Relaxed structures: Nb4Rh5As5

In Nb4Rh5As5, one As atom in 15 (8-fold site) was replaced by S, Se or Sb. All runs used one cell of 42 atoms, in which the atoms and the lattice relaxed.

Nb4Rh5As5 (I-4), relaxed in r2SCAN:
{"group": "I-4", "cell": {"a": 9.31, "c": 5.96}, "sites": [["As", "2d", 0, 0.5, 0.75], ["As", "8g", 0.0935, 0.7899, 0.2533], ["Nb", "8g", 0.0991, 0.7992, 0.752], ["Rh", "2b", 0, 0, 0.5], ["Rh", "8g", 0.1064, 0.2893, 0.9863]]}

Nb4Rh5As5 (I-4), relaxed in PBEsol:
{"group": "I-4", "cell": {"a": 9.256, "c": 5.924}, "sites": [["As", "2d", 0, 0.5, 0.75], ["As", "8g", 0.0935, 0.7897, 0.247], ["Nb", "8g", 0.099, 0.7993, 0.7484], ["Rh", "2a", 0, 0, 0], ["Rh", "8g", 0.106, 0.29, 0.5128]]}

Nb4Rh5As5 (I-4), relaxed in r2SCAN+D3(BJ)-ATM:
{"group": "I-4", "cell": {"a": 9.281, "c": 5.943}, "sites": [["As", "2d", 0, 0.5, 0.75], ["As", "8g", 0.0935, 0.2104, 0.2468], ["Nb", "8g", 0.0991, 0.2008, 0.7482], ["Rh", "2a", 0, 0, 0], ["Rh", "8g", 0.1062, 0.7104, 0.5133]]}

S substituting for As (8-fold site) in Nb4Rh5As5 (I-4), 1 in 15, relaxed in r2SCAN:
{"group": "I-4", "cell": {"a": 9.303, "c": 17.853}, "sites": [["As", "4f", 0, 0.5, 0.0835], ["As", "8g", 0.0927, 0.2104, 0.9157], ["As", "8g", 0.0945, 0.2101, 0.5821], ["As", "8g", 0.0952, 0.2105, 0.2486], ["Nb", "8g", 0.0989, 0.2017, 0.0829], ["Nb", "8g", 0.0991, 0.1996, 0.7494], ["Nb", "8g", 0.1013, 0.1992, 0.4151], ["Rh", "2b", 0, 0, 0.5], ["Rh", "4e", 0, 0, 0.1669], ["Rh", "8g", 0.1044, 0.7074, 0.6723], ["Rh", "8g", 0.1045, 0.7113, 0.3375], ["Rh", "8g", 0.1072, 0.7107, 0.0048], ["S", "2d", 0, 0.5, 0.75]]}

S substituting for As (8-fold site) in Nb4Rh5As5 (I-4), 1 in 15, relaxed in PBEsol:
{"group": "I-4", "cell": {"a": 9.247, "c": 17.735}, "sites": [["As", "4f", 0, 0.5, 0.0835], ["As", "8g", 0.0926, 0.2109, 0.9158], ["As", "8g", 0.0944, 0.2104, 0.5822], ["As", "8g", 0.0954, 0.2107, 0.2488], ["Nb", "8g", 0.0989, 0.1998, 0.7495], ["Nb", "8g", 0.0989, 0.2016, 0.0831], ["Nb", "8g", 0.1014, 0.1989, 0.415], ["Rh", "2b", 0, 0, 0.5], ["Rh", "4e", 0, 0, 0.1669], ["Rh", "8g", 0.1035, 0.7056, 0.6722], ["Rh", "8g", 0.1042, 0.7105, 0.3373], ["Rh", "8g", 0.1069, 0.7099, 0.0046], ["S", "2d", 0, 0.5, 0.75]]}

S substituting for As (8-fold site) in Nb4Rh5As5 (I-4), 1 in 15, relaxed in r2SCAN+D3(BJ)-ATM:
{"group": "I-4", "cell": {"a": 9.274, "c": 17.795}, "sites": [["As", "4f", 0, 0.5, 0.0834], ["As", "8g", 0.0926, 0.2107, 0.9157], ["As", "8g", 0.0945, 0.2103, 0.5822], ["As", "8g", 0.0952, 0.2108, 0.2487], ["Nb", "8g", 0.0989, 0.2017, 0.083], ["Nb", "8g", 0.099, 0.1997, 0.7494], ["Nb", "8g", 0.1014, 0.1992, 0.415], ["Rh", "2b", 0, 0, 0.5], ["Rh", "4e", 0, 0, 0.1669], ["Rh", "8g", 0.1041, 0.7068, 0.6722], ["Rh", "8g", 0.1043, 0.7108, 0.3374], ["Rh", "8g", 0.107, 0.7103, 0.0047], ["S", "2d", 0, 0.5, 0.75]]}

Se substituting for As (8-fold site) in Nb4Rh5As5 (I-4), 1 in 15, relaxed in r2SCAN:
{"group": "I-4", "cell": {"a": 9.33, "c": 17.833}, "sites": [["As", "4f", 0, 0.5, 0.083], ["As", "8g", 0.0938, 0.21, 0.9157], ["As", "8g", 0.0942, 0.2097, 0.5822], ["As", "8g", 0.0943, 0.2109, 0.2484], ["Nb", "8g", 0.0988, 0.2014, 0.0827], ["Nb", "8g", 0.0998, 0.2005, 0.4158], ["Nb", "8g", 0.1001, 0.1976, 0.7494], ["Rh", "2b", 0, 0, 0.5], ["Rh", "4e", 0, 0, 0.1666], ["Rh", "8g", 0.1049, 0.7106, 0.3379], ["Rh", "8g", 0.106, 0.7113, 0.6716], ["Rh", "8g", 0.1066, 0.7107, 0.0043], ["Se", "2d", 0, 0.5, 0.75]]}

Se substituting for As (8-fold site) in Nb4Rh5As5 (I-4), 1 in 15, relaxed in PBEsol:
{"group": "I-4", "cell": {"a": 9.274, "c": 17.719}, "sites": [["As", "4f", 0, 0.5, 0.0829], ["As", "8g", 0.0938, 0.2103, 0.9158], ["As", "8g", 0.0942, 0.21, 0.5823], ["As", "8g", 0.0945, 0.2112, 0.2486], ["Nb", "8g", 0.0987, 0.2013, 0.0829], ["Nb", "8g", 0.0999, 0.2002, 0.4159], ["Nb", "8g", 0.0999, 0.1977, 0.7495], ["Rh", "2b", 0, 0, 0.5], ["Rh", "4e", 0, 0, 0.1666], ["Rh", "8g", 0.1045, 0.7098, 0.3376], ["Rh", "8g", 0.1054, 0.7099, 0.6715], ["Rh", "8g", 0.1062, 0.7099, 0.004], ["Se", "2d", 0, 0.5, 0.75]]}

Se substituting for As (8-fold site) in Nb4Rh5As5 (I-4), 1 in 15, relaxed in r2SCAN+D3(BJ)-ATM:
{"group": "I-4", "cell": {"a": 9.301, "c": 17.779}, "sites": [["As", "4f", 0, 0.5, 0.0829], ["As", "8g", 0.0938, 0.2103, 0.9157], ["As", "8g", 0.0942, 0.21, 0.5822], ["As", "8g", 0.0944, 0.2112, 0.2485], ["Nb", "8g", 0.0988, 0.2015, 0.0828], ["Nb", "8g", 0.0998, 0.2004, 0.4158], ["Nb", "8g", 0.1, 0.1977, 0.7494], ["Rh", "2b", 0, 0, 0.5], ["Rh", "4e", 0, 0, 0.1666], ["Rh", "8g", 0.1047, 0.7103, 0.3377], ["Rh", "8g", 0.1058, 0.7108, 0.6715], ["Rh", "8g", 0.1064, 0.7103, 0.0042], ["Se", "2d", 0, 0.5, 0.75]]}

Sb substituting for As (8-fold site) in Nb4Rh5As5 (I-4), 1 in 15, relaxed in r2SCAN:
{"group": "I-4", "cell": {"a": 9.358, "c": 17.849}, "sites": [["As", "4f", 0, 0.5, 0.0823], ["As", "8g", 0.0924, 0.2109, 0.2484], ["As", "8g", 0.093, 0.2094, 0.5825], ["As", "8g", 0.0954, 0.2096, 0.9156], ["Nb", "8g", 0.0969, 0.2026, 0.4173], ["Nb", "8g", 0.0988, 0.2006, 0.0823], ["Nb", "8g", 0.1011, 0.1965, 0.7493], ["Rh", "2b", 0, 0, 0.5], ["Rh", "4e", 0, 0, 0.166], ["Rh", "8g", 0.1055, 0.7107, 0.0038], ["Rh", "8g", 0.1066, 0.7096, 0.3386], ["Rh", "8g", 0.109, 0.7168, 0.6705], ["Sb", "2d", 0, 0.5, 0.75]]}

Sb substituting for As (8-fold site) in Nb4Rh5As5 (I-4), 1 in 15, relaxed in PBEsol:
{"group": "I-4", "cell": {"a": 9.304, "c": 17.733}, "sites": [["As", "4f", 0, 0.5, 0.0822], ["As", "8g", 0.0923, 0.2112, 0.2485], ["As", "8g", 0.0931, 0.2097, 0.5826], ["As", "8g", 0.0953, 0.2096, 0.9157], ["Nb", "8g", 0.0969, 0.2026, 0.4175], ["Nb", "8g", 0.0987, 0.2005, 0.0824], ["Nb", "8g", 0.101, 0.1965, 0.7494], ["Rh", "2b", 0, 0, 0.5], ["Rh", "4e", 0, 0, 0.1661], ["Rh", "8g", 0.1051, 0.71, 0.0034], ["Rh", "8g", 0.1062, 0.7088, 0.3383], ["Rh", "8g", 0.1089, 0.7162, 0.6701], ["Sb", "2d", 0, 0.5, 0.75]]}

Sb substituting for As (8-fold site) in Nb4Rh5As5 (I-4), 1 in 15, relaxed in r2SCAN+D3(BJ)-ATM:
{"group": "I-4", "cell": {"a": 9.33, "c": 17.794}, "sites": [["As", "4f", 0, 0.5, 0.0823], ["As", "8g", 0.0924, 0.2113, 0.2485], ["As", "8g", 0.093, 0.2098, 0.5825], ["As", "8g", 0.0954, 0.2099, 0.9156], ["Nb", "8g", 0.0969, 0.2027, 0.4174], ["Nb", "8g", 0.0988, 0.2006, 0.0823], ["Nb", "8g", 0.1011, 0.1965, 0.7494], ["Rh", "2b", 0, 0, 0.5], ["Rh", "4e", 0, 0, 0.166], ["Rh", "8g", 0.1053, 0.7104, 0.0036], ["Rh", "8g", 0.1064, 0.7092, 0.3384], ["Rh", "8g", 0.1089, 0.7165, 0.6703], ["Sb", "2d", 0, 0.5, 0.75]]}
